Relaxed structures: Mg2InSbN4

In Mg2InSbN4, a fraction x of the In atoms was replaced by Ga. Every composition used one cell of 16 atoms with 2 of these sites, and the atoms and the lattice relaxed.

Mg4InGaSb2N8 (Pm), relaxed in PBEsol:
{"group": "Pm", "cell": {"a": 5.41, "b": 6.691, "c": 5.921, "beta": 90.06}, "sites": [["Ga", "1a", 0.498, 0, 0.3397], ["In", "1b", 0.9982, 0.5, 0.6648], ["Mg", "2c", 0.0016, 0.2434, 0.1676], ["Mg", "2c", 0.5003, 0.2449, 0.8348], ["N", "1a", 0.1358, 0, 0.3477], ["N", "1a", 0.6271, 0, 0.6491], ["N", "1b", 0.1264, 0.5, 0.3214], ["N", "1b", 0.5988, 0.5, 0.6562], ["N", "2c", 0.1142, 0.2347, 0.8352], ["N", "2c", 0.611, 0.2464, 0.177], ["Sb", "1a", 0.9973, 0, 0.6593], ["Sb", "1b", 0.4947, 0.5, 0.3326]]}
